Relaxed structures: LaO2

Films of LaO2 were cut with (010) or (100) faces. Each has the bulk's composition, and bare surfaces. The in-plane lattice was held at the bulk's, and all atoms relaxed.

The (010) surface of LaO2 (P-1), 12.7 Å film, relaxed in r2SCAN:
21
Lattice="3.9482 0.0005 0 -1.8069 6.7437 0 0 0 24.3317" pbc="T T F"
O 1.743 0.712 6.512
La -0.266 2.32 6.974
O -0.294 6.195 7.087
O 1.7 3.363 7.747
O -0.297 1.361 8.898
La 1.705 5.581 8.872
O -0.257 6.174 10.041
La 1.684 1.877 10.2
O 1.653 4.164 10.82
O -0.161 1.911 11.871
La -0.465 4.957 12.166
O 1.038 1.261 12.461
O 1.364 5.751 13.512
La 3.141 1.294 14.131
O -0.674 3.741 14.291
O 1.174 1.811 15.433
La 1.312 4.335 15.46
O 1.318 6.552 16.585
O -0.637 3.72 17.244
La 1.143 0.852 17.357
O 3.082 2.46 17.819

The (010) surface of LaO2 (P-1), 12.7 Å film, relaxed in PBEsol:
21
Lattice="3.9117 0 0 -1.7911 6.684 0 0 0 24.3317" pbc="T T F"
O 1.735 0.697 6.568
La -0.26 2.288 7.016
O -0.286 6.123 7.134
O 1.689 3.313 7.799
O -0.289 1.332 8.931
La 1.691 5.524 8.9
O -0.255 6.119 10.063
La 1.676 1.858 10.216
O 1.631 4.133 10.832
O -0.16 1.895 11.872
La -0.461 4.913 12.166
O 1.028 1.248 12.46
O 1.358 5.694 13.499
La 3.104 1.285 14.115
O -0.668 3.708 14.269
O 1.157 1.811 15.401
La 1.297 4.303 15.432
O 1.3 6.514 16.533
O -0.637 3.704 17.197
La 1.129 0.855 17.316
O 3.045 2.446 17.764

The (100) surface of LaO2 (P-1), 8.8 Å film, relaxed in r2SCAN:
21
Lattice="6.9815 -0.0003 0 -2.4547 5.5006 0 0 0 21.3995" pbc="T T F"
O 0.873 4.284 6.145
O 3.801 0.031 6.616
La -1.128 5.418 7.08
O 4.422 3.804 7.64
La 2.13 3.742 8.255
O 0.88 1.648 8.516
O -0.038 4.554 8.909
La 5.521 2.598 9.4
O 3.158 2.681 10.095
O 5.024 0.278 10.234
La 2.043 0.577 10.7
O 6.044 0.876 11.166
O -1.527 3.975 11.305
La 3.092 4.057 11.999
O 1.669 2.101 12.49
O 0.751 5.007 12.884
La -0.499 2.913 13.144
O 4.191 2.851 13.759
La 2.759 1.237 14.32
O 0.285 1.123 14.784
O 0.758 2.371 15.255

The (100) surface of LaO2 (P-1), 8.8 Å film, relaxed in PBEsol:
21
Lattice="6.9198 0 0 -2.4328 5.4527 0 0 0 21.3995" pbc="T T F"
O 0.84 4.195 6.185
O 1.321 5.445 6.626
La -1.112 5.367 7.106
O 4.384 3.762 7.665
La 2.11 3.705 8.274
O 0.881 1.629 8.548
O -0.039 4.511 8.923
La 5.475 2.576 9.411
O 3.136 2.654 10.101
O 4.98 0.279 10.237
La 2.025 0.572 10.7
O 5.989 0.866 11.162
O -1.518 3.943 11.299
La 3.062 4.021 11.989
O 1.657 2.086 12.476
O 0.736 4.968 12.851
La -0.493 2.892 13.125
O 4.153 2.835 13.734
La 2.729 1.23 14.294
O 0.297 1.152 14.773
O 0.778 2.402 15.214
